Relaxed structures: Ga4NP2As

In Ga4NP2As, every Ga atom was replaced by B, Al or In. Each began in the structure of Ga4NP2As, and the atoms and the lattice relaxed within its symmetry.

Ga4NP2As (Pm), relaxed in GAM (VASP) (doubtful: the result may have an error that comes from the set-up or the analysis):
{"group": "Pm", "cell": {"a": 6.208, "b": 3.794, "c": 6.586, "beta": 90.16}, "sites": [["As", "1a", 0.1312, 0, 0.3346], ["Ga", "1a", 0.0094, 0, 0.7012], ["Ga", "1a", 0.5256, 0, 0.3352], ["Ga", "1b", 0.0106, 0.5, 0.1249], ["Ga", "1b", 0.4546, 0.5, 0.8341], ["N", "1b", 0.1239, 0.5, 0.8356], ["P", "1a", 0.6182, 0, 0.6807], ["P", "1b", 0.6306, 0.5, 0.1536]]}

B4NP2As (Pm), unstable to distortion according to a learned potential, relaxed in GAM (VASP) (doubtful: the result may have an error that comes from the set-up or the analysis):
{"group": "Pm", "cell": {"a": 5.1, "b": 3.092, "c": 5.366, "beta": 90.11}, "sites": [["As", "1a", 0.1316, 0, 0.3295], ["B", "1a", 0.0103, 0, 0.7039], ["B", "1a", 0.5259, 0, 0.3359], ["B", "1b", 0.0107, 0.5, 0.1175], ["B", "1b", 0.4523, 0.5, 0.837], ["N", "1b", 0.1255, 0.5, 0.8387], ["P", "1a", 0.6166, 0, 0.6805], ["P", "1b", 0.6311, 0.5, 0.1569]]}

Al4NP2As (Pm), relaxed in GAM (VASP) (doubtful: the result may have an error that comes from the set-up or the analysis):
{"group": "Pm", "cell": {"a": 6.064, "b": 3.714, "c": 6.49, "beta": 90.24}, "sites": [["Al", "1a", 0.0143, 0, 0.7085], ["Al", "1a", 0.5281, 0, 0.3341], ["Al", "1b", 0.0149, 0.5, 0.1191], ["Al", "1b", 0.4454, 0.5, 0.8325], ["As", "1a", 0.1281, 0, 0.3379], ["N", "1b", 0.1237, 0.5, 0.8376], ["P", "1a", 0.6187, 0, 0.6819], ["P", "1b", 0.6308, 0.5, 0.1484]]}

In4NP2As (Pm), relaxed in GAM (VASP) (doubtful: the result may have an error that comes from the set-up or the analysis):
{"group": "Pm", "cell": {"a": 6.715, "b": 4.101, "c": 7.151, "beta": 90.19}, "sites": [["As", "1a", 0.1308, 0, 0.3374], ["In", "1a", 0.0098, 0, 0.7012], ["In", "1a", 0.5258, 0, 0.3346], ["In", "1b", 0.0099, 0.5, 0.1291], ["In", "1b", 0.4574, 0.5, 0.832], ["N", "1b", 0.1218, 0.5, 0.8342], ["P", "1a", 0.6191, 0, 0.6791], ["P", "1b", 0.6295, 0.5, 0.1523]]}

Al4NP2As (Pm), held on the lattice of Ga4NP2As, relaxed in GAM (VASP) (doubtful: the result may have an error that comes from the set-up or the analysis):
{"group": "Pm", "cell": {"a": 6.208, "b": 3.794, "c": 6.589, "beta": 90.14}, "sites": [["Al", "1a", 0.0124, 0, 0.706], ["Al", "1a", 0.5276, 0, 0.3336], ["Al", "1b", 0.0144, 0.5, 0.1188], ["Al", "1b", 0.4457, 0.5, 0.8344], ["As", "1a", 0.1301, 0, 0.335], ["N", "1b", 0.1257, 0.5, 0.84], ["P", "1a", 0.6164, 0, 0.682], ["P", "1b", 0.6317, 0.5, 0.1502]]}
